Relaxed structures: Ru7CuAl6

The amount of Ge in Ru7CuAl6 was varied, by putting it in place of one Al atom (site 2 of 3) in cells of 28 and 14 atoms. In each cell the atoms and the lattice relaxed.

Ru7CuAl6 (P4/mmm), relaxed in PBEsol:
{"group": "P4/mmm", "cell": {"a": 2.971, "c": 20.758}, "sites": [["Al", "2g", 0, 0, 0.1421], ["Al", "2g", 0, 0, 0.2847], ["Al", "2g", 0, 0, 0.4281], ["Cu", "1a", 0, 0, 0], ["Ru", "1d", 0.5, 0.5, 0.5], ["Ru", "2h", 0.5, 0.5, 0.0696], ["Ru", "2h", 0.5, 0.5, 0.213], ["Ru", "2h", 0.5, 0.5, 0.3561]]}

Ru7CuAl6 (P4/mmm), relaxed in HSE06:
{"group": "P4/mmm", "cell": {"a": 2.968, "c": 20.744}, "sites": [["Al", "2g", 0, 0, 0.1432], ["Al", "2g", 0, 0, 0.2853], ["Al", "2g", 0, 0, 0.4283], ["Cu", "1a", 0, 0, 0], ["Ru", "1d", 0.5, 0.5, 0.5], ["Ru", "2h", 0.5, 0.5, 0.0711], ["Ru", "2h", 0.5, 0.5, 0.2132], ["Ru", "2h", 0.5, 0.5, 0.356]]}

Ru7CuAl6 (P4/mmm), relaxed in HSEsol:
{"group": "P4/mmm", "cell": {"a": 2.95, "c": 20.612}, "sites": [["Al", "2g", 0, 0, 0.1428], ["Al", "2g", 0, 0, 0.285], ["Al", "2g", 0, 0, 0.4282], ["Cu", "1a", 0, 0, 0], ["Ru", "1d", 0.5, 0.5, 0.5], ["Ru", "2h", 0.5, 0.5, 0.0703], ["Ru", "2h", 0.5, 0.5, 0.2128], ["Ru", "2h", 0.5, 0.5, 0.3559]]}

Ge substituting for Al (site 2 of 3) in Ru7CuAl6 (P4/mmm), 8.33% Ge, relaxed in r2SCAN:
28
Lattice="-2.9766 2.9766 0 -2.9766 -2.9766 0 2.9766 0 20.8219" pbc="T T T"
Cu -2.977 0 0.001
Cu 0 0 -0.001
Ru -1.488 -1.488 1.461
Ru -1.488 1.488 1.461
Al 0 0 2.943
Al -2.977 0 2.977
Ru -1.488 -1.488 4.46
Ru -1.488 1.488 4.46
Al -2.977 0 5.932
Ge 0 0 5.935
Ru -1.488 -1.488 7.394
Ru -1.488 1.488 7.394
Al -2.977 0 8.906
Al 0 0 8.941
Ru -1.488 -1.488 10.408
Ru -1.488 1.488 10.408
Al -2.977 0 11.904
Al 0 0 11.906
Ru -1.488 -1.488 13.406
Ru -1.488 1.488 13.406
Al -2.977 0 14.892
Al 0 0 14.892
Ru -1.488 -1.488 16.383
Ru -1.488 1.488 16.383
Al -2.977 0 17.853
Al 0 0 17.853
Ru -1.488 -1.488 19.364
Ru -1.488 1.488 19.364

Ge substituting for Al (site 2 of 3) in Ru7CuAl6 (P4/mmm), 8.33% Ge, relaxed in PBEsol:
28
Lattice="-2.9704 2.9704 0 -2.9704 -2.9704 0 2.9704 0 20.7589" pbc="T T T"
Cu -2.97 0 0.001
Cu 0 0 -0.001
Ru -1.485 -1.485 1.45
Ru -1.485 1.485 1.45
Al 0 0 2.927
Al -2.97 0 2.959
Ru -1.485 -1.485 4.443
Ru -1.485 1.485 4.443
Al -2.97 0 5.911
Ge 0 0 5.914
Ru -1.485 -1.485 7.37
Ru -1.485 1.485 7.37
Al -2.97 0 8.878
Al 0 0 8.91
Ru -1.485 -1.485 10.376
Ru -1.485 1.485 10.376
Al -2.97 0 11.869
Al 0 0 11.871
Ru -1.485 -1.485 13.366
Ru -1.485 1.485 13.366
Al -2.97 0 14.85
Al 0 0 14.85
Ru -1.485 -1.485 16.338
Ru -1.485 1.485 16.338
Al -2.97 0 17.808
Al 0 0 17.807
Ru -1.485 -1.485 19.312
Ru -1.485 1.485 19.312

Ge substituting for Al (site 2 of 3) in Ru7CuAl6 (P4/mmm), 8.33% Ge, relaxed in HSE06:
28
Lattice="-2.9655 2.9655 0 -2.9655 -2.9655 0 2.9655 0 20.7811" pbc="T T T"
Cu -2.965 0 0
Ru -1.483 -1.483 1.477
Ru -1.483 1.483 1.477
Al -2.965 0 2.986
Al 0 0 2.952
Ru -1.483 -1.483 4.458
Ru -1.483 1.483 4.458
Al -2.965 0 5.929
Ge 0 0 5.934
Ru -1.483 -1.483 7.377
Ru -1.483 1.483 7.377
Al -2.965 0 8.891
Al 0 0 8.926
Ru -1.483 -1.483 10.388
Ru -1.483 1.483 10.388
Al -2.965 0 11.882
Al 0 0 11.884
Ru -1.483 -1.483 13.382
Ru -1.483 1.483 13.382
Al -2.965 0 14.854
Al 0 0 14.854
Ru -1.483 -1.483 16.347
Ru -1.483 1.483 16.347
Al -2.965 0 17.801
Al 0 0 17.8
Ru -1.483 -1.483 19.302
Ru -1.483 1.483 19.302
Cu 2.965 0 20.779

Ge substituting for Al (site 2 of 3) in Ru7CuAl6 (P4/mmm), 8.33% Ge, relaxed in HSEsol:
28
Lattice="-2.9482 2.9482 0 -2.9482 -2.9482 0 2.9482 0 20.6289" pbc="T T T"
Cu -2.948 0 0.001
Cu 0 0 -0.002
Ru -1.474 -1.474 1.449
Ru -1.474 1.474 1.449
Al 0 0 2.921
Al -2.948 0 2.953
Ru -1.474 -1.474 4.417
Ru -1.474 1.474 4.417
Al -2.948 0 5.878
Ge 0 0 5.882
Ru -1.474 -1.474 7.318
Ru -1.474 1.474 7.318
Al -2.948 0 8.822
Al 0 0 8.856
Ru -1.474 -1.474 10.311
Ru -1.474 1.474 10.311
Al -2.948 0 11.796
Al 0 0 11.798
Ru -1.474 -1.474 13.289
Ru -1.474 1.474 13.289
Al -2.948 0 14.753
Al 0 0 14.753
Ru -1.474 -1.474 16.237
Ru -1.474 1.474 16.237
Al -2.948 0 17.683
Al 0 0 17.682
Ru -1.474 -1.474 19.18
Ru -1.474 1.474 19.18

Ge substituting for Al (site 2 of 3) in Ru7CuAl6 (P4/mmm), 16.7% Ge, relaxed in r2SCAN:
14
Lattice="2.9794 0 0 0 2.9794 0 0 0 20.8308" pbc="T T T"
Ru 1.49 1.49 1.455
Al 0 0 2.932
Ru 1.49 1.49 4.483
Ge 0 0 5.938
Ru 1.49 1.49 7.379
Al 0 0 8.959
Ru 1.49 1.49 10.417
Al 0 0 11.916
Ru 1.49 1.49 13.415
Al 0 0 14.896
Ru 1.49 1.49 16.389
Al 0 0 17.859
Ru 1.49 1.49 19.367
Cu 0 0 20.823

Ge substituting for Al (site 2 of 3) in Ru7CuAl6 (P4/mmm), 16.7% Ge, relaxed in PBEsol:
14
Lattice="2.9736 0 0 0 2.9736 0 0 0 20.7626" pbc="T T T"
Ru 1.487 1.487 1.439
Al 0 0 2.915
Ru 1.487 1.487 4.458
Ge 0 0 5.915
Ru 1.487 1.487 7.358
Al 0 0 8.926
Ru 1.487 1.487 10.386
Al 0 0 11.88
Ru 1.487 1.487 13.374
Al 0 0 14.853
Ru 1.487 1.487 16.341
Al 0 0 17.809
Ru 1.487 1.487 19.313
Cu 0 0 20.753

Ge substituting for Al (site 2 of 3) in Ru7CuAl6 (P4/mmm), 16.7% Ge, relaxed in HSE06:
14
Lattice="2.9628 0 0 0 2.9628 0 0 0 20.859" pbc="T T T"
Ru 1.481 1.481 1.487
Al 0 0 2.959
Ru 1.481 1.481 4.517
Ge 0 0 5.964
Ru 1.481 1.481 7.39
Al 0 0 8.983
Ru 1.481 1.481 10.427
Al 0 0 11.935
Ru 1.481 1.481 13.426
Al 0 0 14.899
Ru 1.481 1.481 16.395
Al 0 0 17.845
Ru 1.481 1.481 19.365
Cu 0 0 20.849

Ge substituting for Al (site 2 of 3) in Ru7CuAl6 (P4/mmm), 16.7% Ge, relaxed in HSEsol:
14
Lattice="2.946 0 0 0 2.946 0 0 0 20.6972" pbc="T T T"
Ru 1.473 1.473 1.459
Al 0 0 2.924
Ru 1.473 1.473 4.473
Ge 0 0 5.911
Ru 1.473 1.473 7.325
Al 0 0 8.909
Ru 1.473 1.473 10.345
Al 0 0 11.843
Ru 1.473 1.473 13.327
Al 0 0 14.792
Ru 1.473 1.473 16.279
Al 0 0 17.722
Ru 1.473 1.473 19.232
Cu 0 0 20.688
